Crystal record: ScCr8CoSi2 (I41/amd)

The starting structure is that of TbCo9Si2 (I41/amd), with the Co on one of its sites replaced by Cr, and Tb replaced by Sc.

Method
VASP relaxed the atoms and the lattice in PBE, with PBE PAW potentials (Si, Sc_sv, Cr_pv, Co), a 520 eV cutoff, Gaussian smearing of 0.1 eV and 5×5×5 k-points along the computed cell's own vectors. The spins are collinear and spin–orbit coupling is left out, so no moment has an orbital part. An atom's moment is the part within a sphere round it, so the atoms' moments needn't add up to the cell's. In a test, such moments on V to Ni lay typically 0.2 to 0.4 μB from measured ordered moments. In a test, a search of spin orders like the one below ended with antiparallel spins for three in four known antiferromagnets, and with parallel ones for seven in eight ferromagnets.

Computing times, on virtual CPUs of a shared Intel Xeon server
Method | k-points | Work | Runs | Total CPU time
PBE (VASP) | 5×5×5 | 1 cell of 24 atoms, relaxed | 5 | 7.2 h
A total includes any relaxation, mostly from another method's geometry, and further runs for band edges, spin states, other properties or references, whose cells and meshes can differ.

A machine-learned potential finds that the relaxed structure, once disturbed, distorts and gains about 8 meV per atom or more. The PBE formation energy is against the pure elements, each relaxed by the same method, and has no fitted corrections. In a test on known compounds, such values lay typically 0.05 eV per atom from measured enthalpies, and over 0.18 in one case of ten. It doesn't show whether the crystal is stable against other compounds.

Results
Net spin moment of the 24-atom cell: PBE gives 0.00 μB
Formation energy: PBE gives −0.034 eV/atom
Volume: PBE gives 12.86 Å³ per atom

In PBE the state given has antiparallel spins that cancel, and no gap or one of under 0.1 eV. Its spins started with sizes of 2.5 μB on Co. The crystal was first relaxed from a start with parallel spins, and one other pattern of signs was then tried at that geometry. That lay 8 meV per atom of Co below the first state, so it was relaxed in its turn and is the one given. The first had parallel spins, with a net moment of 1.74 μB for this cell. So small a difference leaves the true order open. The relaxation kept the symmetry of the atoms and their starting spins. Any distortions of under 0.02 Å were then averaged out.

Structure
The crystal is tetragonal (I41/amd). Its 24-atom cell in fractional coordinates:
a, b, c = 7.69, 7.69, 7.69 Å; α, β, γ = 99.51°, 99.51°, 132.03°
Si 0.875 0.625 0.75
Si 0.375 0.125 0.25
Si 0.875 0.125 0.75
Si 0.875 0.125 0.25
Sc 0.5 0.5 0
Sc 0.25 0.75 0.5
Cr 0.9989 0.6725 0.0853
Cr 0.5872 0.6725 0.6736
Cr 0.4225 0.2489 0.5853
Cr 0.6636 0.2489 0.8264
Cr 0.9989 0.9136 0.3264
Cr 0.5872 0.9136 0.9147
Cr 0.4225 0.8372 0.1736
Cr 0.6636 0.8372 0.4147
Cr 0.7511 0.5775 0.4147
Cr 0.1628 0.5775 0.8264
Cr 0.3275 0.0011 0.9147
Cr 0.0864 0.0011 0.6736
Cr 0.7511 0.3364 0.1736
Cr 0.1628 0.3364 0.5853
Cr 0.3275 0.4128 0.3264
Cr 0.0864 0.4128 0.0853
Co 0.75 0.25 0.5
Co 0 0 0

Spin moments in μB, in the same order of atoms:
PBE: 0.00 0.00 0.00 0.00 0.00 0.00 −0.05 −0.05 0.05 0.05 −0.05 −0.05 0.05 0.05 0.05 0.05 −0.05 −0.05 0.05 0.05 −0.05 −0.05 0.72 −0.72